Crystal record: Fe2Rh3Ge3 (Pbam)

The starting structure is that of Rh5Ge3 (Pbam), with the Rh on one of its sites replaced by Fe.

VASP relaxed the atoms and the lattice in PBE, with PBE PAW potentials (Fe_pv, Ge_d, Rh_pv), a 520 eV cutoff, Gaussian smearing of 0.1 eV and 5×3×7 k-points along the computed cell's own vectors. The spins are collinear and spin–orbit coupling is left out, so no moment has an orbital part. An atom's moment is the part within a sphere round it, so the atoms' moments needn't add up to the cell's. In a test, such moments on V to Ni lay typically 0.2 to 0.4 μB from measured ordered moments. In a test, a search of spin orders like the one below ended with antiparallel spins for three in four known antiferromagnets, and with parallel ones for seven in eight ferromagnets.

Computing times, on virtual CPUs of a shared Intel Xeon server
Method | k-points | Work | Runs | Total CPU time
PBE (VASP) | 5×3×7 | 1 cell of 16 atoms, relaxed | 7 | 3.5 h
A total includes any relaxation, mostly from another method's geometry, and further runs for band edges, spin states, other properties or references, whose cells and meshes can differ.

The PBE formation energy is against the pure elements, each relaxed by the same method, and has no fitted corrections. In a test on known compounds, such values lay typically 0.05 eV per atom from measured enthalpies, and over 0.18 in one case of ten. It doesn't show whether the crystal is stable against other compounds.

Property | Method and value
Net spin moment of the 16-atom cell | PBE gives 0.00 μB
Formation energy | PBE gives −0.234 eV/atom
Volume | PBE gives 13.71 Å³ per atom

In PBE the state given has antiparallel spins that cancel, and no gap or one of under 0.1 eV. Its spins started with sizes of 3 μB on Fe. The crystal was first relaxed from a start with parallel spins, and two other patterns of signs were then tried at that geometry. The lower lay 57 meV per atom of Fe below the first state, so it was relaxed in its turn and is the one given. The first had parallel spins, with a net moment of 6.19 μB for this cell. An order that wasn't tried may lie lower. The relaxation kept the symmetry of the atoms and their starting spins. Any distortions of under 0.02 Å were then averaged out.

The crystal is orthorhombic (Pbam). Its 16-atom cell in fractional coordinates:
a, b, c = 5.398, 10.004, 4.062 Å; α, β, γ = 90°, 90°, 90°
Fe 0.8496 0.6022 0.5
Fe 0.1504 0.3978 0.5
Fe 0.6504 0.1022 0.5
Fe 0.3496 0.8978 0.5
Ge 0.9086 0.8476 0.5
Ge 0.5 0 0
Ge 0.4086 0.6524 0.5
Ge 0.0914 0.1524 0.5
Ge 0.5914 0.3476 0.5
Ge 0 0.5 0
Rh 0.3363 0.2288 0
Rh 0.1637 0.7288 0
Rh 0.8363 0.2712 0
Rh 0 0 0
Rh 0.5 0.5 0
Rh 0.6637 0.7712 0

Spin moments in μB, in the same order of atoms:
PBE: 1.82 1.82 −1.82 −1.82 0.02 0.08 −0.02 0.02 −0.02 −0.08 0.10 −0.10 −0.10 −0.06 0.06 0.10